Orthorhombic BaCu2GeSe4 from first principles

The starting structure is a calculated one from the Alexandria database (agm002145797).

Method
The geometry is from HSE06 (our DFT code, 420 eV cutoff) under symmetry constraints. Single-point runs followed with r2SCAN+SOC (our DFT code). Values from r2SCAN (our DFT code) follow a separate relaxation.

Computing times, on virtual CPUs of a shared AMD EPYC server
Method | k-points | One run
HSE06 (our DFT code) | 5×5×5 | 76 s on 4 CPUs
HSE06 (VASP) | 3×3×3 | not given
r2SCAN (our DFT code) | 5×5×5 | 67 s on 1 CPU
r2SCAN+SOC (our DFT code) | 5×5×5 | 97 s on 2 CPUs
TM (VASP) | 5×5×5 | not given
HISS (our DFT code) | 3×3×3 | 84 s on 1 CPU
One run is the wall time to compute the 8-atom cell from scratch, at fixed geometry with those k-points, plus any analysis of its bands, orbitals and charges, which differs between methods. Semilocal runs correct the energies, forces and stresses of HSE06 (VASP) for a coarse k-mesh, and a single run's time leaves them out.

Structure
Orthorhombic, I222 (No. 23), with a = 6.541 Å, b = 7.684 Å, c = 8.386 Å
Cu 4j (0, 1/2, 0.164)
Ge 2c (0, 0, 1/2)
Se 8k (0.289, 0.325, 0.165)
Ba 2a (0, 0, 0)

Ba has 8 Se at 3.41 to 3.42 Å; Ge has 4 Se at 2.37 Å.

Properties
Property | Method and value
Band gap (eV) | HSE06 gives 1.25, r2SCAN gives 0.42, r2SCAN+SOC gives 0.54
Formation energy (eV/atom) | HSE06 gives −0.857, r2SCAN gives −0.814
Volume per atom (Å³) | HSE06 gives 26.34, r2SCAN gives 26.14
Harmonic-mean electron mass (m_e) | r2SCAN gives 0.377, r2SCAN+SOC gives 0.400
Harmonic-mean hole mass (m_e) | r2SCAN gives 0.53, r2SCAN+SOC gives 0.56

In HSE06 the gap is direct. PBEsol in our DFT code disagrees on the band gap, giving 0.00 eV. The hybrid HISS in our DFT code disagrees on the band gap, giving 1.61 eV.

Experiment
A sample of this composition has been made, with a cell that fits P31 (Tampier et al., 2001).

Stability
At 0 K, PBEsol in our DFT code finds it unstable, with imaginary vibration at the zone centre (down to 37i cm⁻¹).